Relaxed structures from a DFT study of Al on Zn's site in ZnO (P63mc)

They can include metastable forms, forms that only their symmetry keeps from distorting, and reference structures, such as a clean host or a free molecule. Many lattices were held, and may come from another functional.

A supercell with the defect (1 Al, 36 O and 35 Zn atoms, charge +1), relaxed in r2SCAN:
72
Lattice="9.7223 0 0 4.8612 8.4198 0 0 0 10.4402" pbc="T T T"
Zn 3.251 1.884 -0.001
Zn 6.478 1.883 -0.001
Al 9.726 1.874 0.003
Zn 6.48 7.476 -0.001
Zn 9.726 7.487 0.016
Zn 12.971 7.476 -0.001
O 9.72 1.869 1.797
O 3.232 1.869 1.97
O 6.485 1.869 1.97
O 4.858 4.676 1.973
O 8.103 4.67 1.969
O 11.336 4.67 1.969
O 6.476 7.488 1.97
O 9.719 7.482 1.987
O 12.963 7.488 1.97
Zn 1.623 0.929 2.605
Zn 4.858 0.935 2.615
Zn 8.092 0.929 2.605
Zn 3.24 3.741 2.614
Zn 6.475 3.741 2.614
Zn 9.719 3.747 2.604
Zn 4.858 6.542 2.614
Zn 8.096 6.545 2.615
Zn 11.342 6.545 2.614
O 1.612 0.944 4.571
O 4.864 0.942 4.594
O 8.116 0.944 4.571
O 3.238 3.741 4.593
O 6.489 3.741 4.593
O 9.725 3.731 4.571
O 8.1 6.548 4.594
O 11.35 6.548 4.594
O 4.864 6.556 4.593
Zn 3.241 1.872 5.221
Zn 6.489 1.872 5.221
Zn 9.726 1.874 5.231
Zn 4.865 4.68 5.208
Zn 8.109 4.678 5.221
Zn 11.343 4.678 5.221
Zn 6.485 7.491 5.221
Zn 9.726 7.487 5.211
Zn 12.967 7.491 5.221
O 3.228 1.862 7.215
O 6.489 1.862 7.215
O 9.72 1.869 7.212
O 4.859 4.676 7.192
O 8.111 4.671 7.215
O 11.328 4.671 7.215
O 6.48 7.495 7.215
O 9.72 7.483 7.196
O 12.959 7.495 7.215
Zn 1.614 0.935 7.824
Zn 4.858 0.928 7.817
Zn 8.102 0.935 7.824
Zn 3.242 3.743 7.816
Zn 6.473 3.743 7.816
Zn 9.719 3.736 7.824
Zn 4.858 6.541 7.816
Zn 8.103 6.549 7.817
Zn 11.335 6.549 7.817
O 4.864 0.937 9.809
O 3.238 3.741 9.8
O 6.49 3.741 9.8
O 4.864 6.558 9.8
O 8.105 6.551 9.809
O 11.345 6.551 9.809
O 1.477 1.022 9.871
O 8.251 1.022 9.871
O 9.725 3.575 9.87
Zn 4.865 4.68 10.434
Zn 8.094 4.682 10.439
Zn 11.358 4.681 10.439

A supercell with the defect (1 Al, 96 O and 95 Zn atoms, charge +1), relaxed in r2SCAN:
192
Lattice="12.9631 0 0 6.4815 11.2264 0 0 0 15.6603" pbc="T T T"
Zn 3.243 1.881 0
Zn 9.722 1.881 0
Al 12.963 1.871 0.002
Zn 11.336 4.675 0
Zn 14.593 4.675 0
Zn 12.964 7.49 0.004
Zn 8.096 10.285 0
Zn 11.348 10.289 0.003
Zn 14.58 10.289 0.003
Zn 17.832 10.285 0
O 12.963 1.871 1.795
O 3.228 1.871 1.971
O 6.481 1.869 1.97
O 9.734 1.871 1.971
O 4.859 4.676 1.971
O 8.103 4.677 1.971
O 11.348 4.667 1.97
O 14.577 4.667 1.97
O 6.481 7.485 1.971
O 9.724 7.485 1.97
O 12.962 7.482 1.979
O 16.201 7.485 1.97
O 8.095 10.301 1.97
O 11.341 10.292 1.978
O 14.585 10.292 1.978
O 17.83 10.301 1.97
Zn 1.624 0.932 2.609
Zn 4.861 0.936 2.609
Zn 8.101 0.937 2.609
Zn 11.338 0.932 2.609
Zn 3.246 3.745 2.613
Zn 6.481 3.742 2.606
Zn 9.715 3.746 2.613
Zn 12.962 3.746 2.609
Zn 4.86 6.548 2.606
Zn 8.101 6.549 2.606
Zn 11.34 6.548 2.609
Zn 14.584 6.548 2.609
Zn 6.481 9.347 2.613
Zn 9.721 9.354 2.609
Zn 12.963 9.355 2.614
Zn 16.204 9.354 2.609
O 1.606 0.944 4.57
O 4.857 0.938 4.586
O 8.107 0.938 4.586
O 11.358 0.945 4.57
O 3.238 3.741 4.587
O 6.482 3.742 4.585
O 9.726 3.741 4.587
O 12.964 3.725 4.569
O 4.861 6.55 4.585
O 8.103 6.55 4.585
O 11.344 6.544 4.586
O 14.583 6.544 4.586
O 6.482 9.359 4.587
O 9.719 9.359 4.586
O 12.964 9.356 4.591
O 16.209 9.359 4.586
Zn 3.239 1.871 5.221
Zn 6.482 1.871 5.218
Zn 9.726 1.871 5.221
Zn 4.862 4.678 5.219
Zn 8.103 4.678 5.219
Zn 11.346 4.676 5.221
Zn 14.582 4.676 5.221
Zn 6.482 7.485 5.219
Zn 9.724 7.485 5.218
Zn 12.964 7.484 5.22
Zn 16.204 7.485 5.218
Zn 8.102 10.295 5.221
Zn 11.343 10.292 5.22
Zn 14.585 10.292 5.22
Zn 17.826 10.294 5.221
Zn 12.964 1.872 5.251
O 3.235 1.87 7.2
O 6.481 1.869 7.199
O 9.727 1.87 7.2
O 12.962 1.871 7.219
O 4.857 4.676 7.2
O 8.104 4.676 7.2
O 11.346 4.674 7.2
O 14.579 4.674 7.2
O 6.481 7.487 7.2
O 9.723 7.485 7.199
O 12.962 7.481 7.201
O 16.201 7.485 7.199
O 8.1 10.295 7.2
O 11.34 10.292 7.201
O 14.585 10.292 7.201
O 17.825 10.295 7.2
Zn 1.623 0.933 7.844
Zn 4.86 0.936 7.829
Zn 8.102 0.936 7.829
Zn 11.338 0.933 7.844
Zn 3.238 3.741 7.833
Zn 6.481 3.741 7.824
Zn 9.723 3.741 7.833
Zn 12.962 3.745 7.844
Zn 4.86 6.548 7.824
Zn 8.102 6.548 7.824
Zn 11.341 6.547 7.829
Zn 14.583 6.547 7.829
Zn 6.481 9.356 7.833
Zn 9.721 9.355 7.829
Zn 12.962 9.355 7.823
Zn 16.204 9.355 7.829
O 1.621 0.935 9.828
O 4.859 0.938 9.814
O 8.105 0.938 9.814
O 11.342 0.935 9.828
O 3.237 3.74 9.82
O 6.482 3.742 9.808
O 9.727 3.74 9.82
O 12.964 3.743 9.828
O 4.861 6.55 9.808
O 8.103 6.55 9.808
O 11.343 6.546 9.815
O 14.584 6.546 9.815
O 6.482 9.36 9.82
O 9.719 9.357 9.815
O 12.964 9.356 9.807
O 16.208 9.357 9.815
Zn 3.244 1.871 10.446
Zn 6.482 1.872 10.434
Zn 9.721 1.872 10.446
Zn 12.964 1.871 10.438
Zn 4.864 4.679 10.43
Zn 8.101 4.679 10.43
Zn 11.342 4.68 10.447
Zn 14.585 4.68 10.447
Zn 6.482 7.482 10.43
Zn 9.722 7.484 10.434
Zn 12.964 7.486 10.432
Zn 16.205 7.484 10.434
Zn 8.104 10.289 10.447
Zn 11.345 10.291 10.432
Zn 14.583 10.291 10.432
Zn 17.824 10.289 10.447
O 3.232 1.866 12.444
O 6.481 1.87 12.421
O 9.731 1.866 12.444
O 12.962 1.87 12.435
O 4.861 4.678 12.415
O 8.101 4.678 12.415
O 11.351 4.672 12.444
O 14.574 4.673 12.444
O 6.481 7.483 12.415
O 9.722 7.484 12.421
O 12.962 7.485 12.418
O 16.202 7.484 12.421
O 8.102 10.301 12.444
O 11.343 10.29 12.418
O 14.582 10.291 12.418
O 17.824 10.301 12.444
Zn 1.617 0.937 13.04
Zn 4.866 0.931 13.042
Zn 8.096 0.931 13.041
Zn 11.345 0.937 13.04
Zn 3.249 3.747 13.04
Zn 6.48 3.743 13.042
Zn 9.713 3.747 13.041
Zn 12.963 3.738 13.04
Zn 4.861 6.548 13.042
Zn 8.1 6.548 13.042
Zn 11.343 6.555 13.042
Zn 14.581 6.556 13.042
Zn 6.481 9.345 13.041
Zn 9.728 9.352 13.041
Zn 12.962 9.355 13.04
Zn 16.196 9.353 13.041
O 4.839 0.936 15.029
O 8.125 0.936 15.029
O 3.233 3.738 15.025
O 6.482 3.738 15.024
O 9.732 3.738 15.025
O 11.355 6.53 15.029
O 14.573 6.53 15.029
O 4.858 6.552 15.024
O 8.107 6.552 15.024
O 6.482 9.365 15.025
O 9.712 9.375 15.029
O 12.964 9.356 15.025
O 16.216 9.375 15.029
O 1.471 1.023 15.089
O 11.493 1.022 15.09
O 12.964 3.568 15.089
Zn 6.482 1.867 15.651
Zn 4.865 4.68 15.653
Zn 8.1 4.68 15.653
Zn 6.483 7.482 15.652
Zn 9.728 7.487 15.651
Zn 16.2 7.487 15.651

A supercell with the defect (1 Al, 36 O and 35 Zn atoms, charge +1), relaxed in HSE06 with r2SCAN's correction to the forces for the k-mesh:
72
Lattice="9.7644 0 0 4.8822 8.4562 0 0 0 10.4873" pbc="T T T"
Zn 3.264 1.894 0.001
Zn 6.505 1.894 0.001
Al 9.767 1.881 0.003
Zn 8.124 4.699 0.001
Zn 11.408 4.699 0.001
Zn 6.504 7.505 0.002
Zn 9.767 7.518 0.013
Zn 13.03 7.506 0.002
O 9.763 1.878 1.8
O 3.248 1.878 1.979
O 6.513 1.878 1.979
O 4.88 4.697 1.983
O 8.137 4.692 1.979
O 11.388 4.692 1.979
O 6.505 7.52 1.979
O 9.762 7.515 1.996
O 13.02 7.52 1.98
Zn 1.635 0.932 2.61
Zn 4.88 0.939 2.627
Zn 8.125 0.932 2.611
Zn 3.256 3.759 2.628
Zn 6.503 3.759 2.628
Zn 9.762 3.768 2.61
Zn 4.88 6.571 2.628
Zn 8.133 6.574 2.627
Zn 11.39 6.575 2.627
O 1.619 0.948 4.587
O 4.885 0.946 4.616
O 8.15 0.948 4.588
O 9.767 3.748 4.587
O 3.252 3.757 4.616
O 6.516 3.758 4.616
O 4.884 6.584 4.616
O 8.136 6.577 4.616
O 11.398 6.577 4.616
Zn 3.254 1.879 5.243
Zn 6.517 1.879 5.243
Zn 9.768 1.882 5.245
Zn 4.885 4.7 5.234
Zn 8.144 4.698 5.243
Zn 11.391 4.698 5.243
Zn 6.513 7.524 5.243
Zn 9.768 7.519 5.237
Zn 13.022 7.524 5.243
O 3.241 1.869 7.248
O 6.519 1.869 7.248
O 9.762 1.878 7.239
O 4.88 4.697 7.228
O 8.148 4.691 7.248
O 11.377 4.691 7.248
O 6.509 7.529 7.248
O 9.763 7.515 7.232
O 13.016 7.529 7.248
Zn 1.618 0.941 7.858
Zn 4.879 0.933 7.853
Zn 8.141 0.941 7.858
Zn 9.761 3.749 7.858
Zn 3.256 3.758 7.85
Zn 6.503 3.758 7.85
Zn 4.88 6.571 7.85
Zn 8.138 6.577 7.852
Zn 11.385 6.577 7.853
O 3.251 3.756 9.845
O 6.516 3.757 9.845
O 4.884 6.584 9.845
O 4.884 0.942 9.856
O 1.478 1.028 9.918
O 8.29 1.028 9.918
O 9.766 3.585 9.918
O 8.137 6.578 9.856
O 11.395 6.578 9.856
Zn 4.884 4.7 10.481

A supercell with the defect (1 Al, 36 O and 35 Zn atoms, charge +1), relaxed in PBEsol with r2SCAN's correction to the forces for the k-mesh:
72
Lattice="9.708 0 0 4.854 8.4074 0 0 0 10.449" pbc="T T T"
Zn 3.248 1.881 0.002
Zn 6.467 1.881 0.002
Al 9.712 1.871 0.003
Zn 8.08 4.677 0.002
Zn 11.342 4.676 0.002
Zn 6.472 7.463 0.002
Zn 9.712 7.476 0.016
Zn 12.952 7.463 0.002
O 9.706 1.867 1.807
O 3.228 1.866 1.97
O 6.475 1.866 1.971
O 4.851 4.669 1.973
O 8.09 4.664 1.97
O 11.32 4.664 1.97
O 6.466 7.476 1.97
O 9.705 7.471 1.986
O 12.944 7.477 1.971
Zn 1.622 0.927 2.609
Zn 4.851 0.933 2.619
Zn 8.08 0.928 2.609
Zn 3.236 3.736 2.619
Zn 6.465 3.736 2.619
Zn 9.704 3.743 2.609
Zn 4.85 6.532 2.619
Zn 8.084 6.535 2.619
Zn 11.324 6.536 2.619
O 1.61 0.943 4.573
O 4.857 0.942 4.596
O 8.105 0.943 4.574
O 3.234 3.736 4.595
O 6.48 3.737 4.595
O 9.711 3.726 4.573
O 4.857 6.547 4.595
O 8.089 6.539 4.596
O 11.333 6.54 4.596
Zn 3.236 1.869 5.227
Zn 6.48 1.87 5.227
Zn 9.712 1.872 5.237
Zn 4.858 4.674 5.214
Zn 8.098 4.672 5.227
Zn 11.326 4.672 5.227
Zn 6.476 7.481 5.226
Zn 9.712 7.477 5.218
Zn 12.949 7.481 5.227
O 3.223 1.859 7.218
O 6.479 1.859 7.218
O 9.705 1.866 7.219
O 4.851 4.668 7.196
O 8.098 4.664 7.218
O 11.311 4.664 7.218
O 6.47 7.483 7.217
O 9.705 7.471 7.2
O 12.94 7.483 7.218
Zn 1.612 0.932 7.834
Zn 4.85 0.926 7.825
Zn 8.088 0.932 7.834
Zn 3.236 3.736 7.823
Zn 6.464 3.736 7.823
Zn 9.704 3.731 7.834
Zn 4.85 6.531 7.823
Zn 8.091 6.538 7.824
Zn 11.318 6.538 7.825
O 4.857 0.936 9.815
O 3.233 3.736 9.806
O 6.48 3.736 9.806
O 4.857 6.547 9.806
O 8.093 6.542 9.814
O 11.329 6.541 9.815
O 1.484 1.015 9.875
O 8.23 1.015 9.875
O 9.71 3.581 9.875
Zn 4.857 4.673 10.444
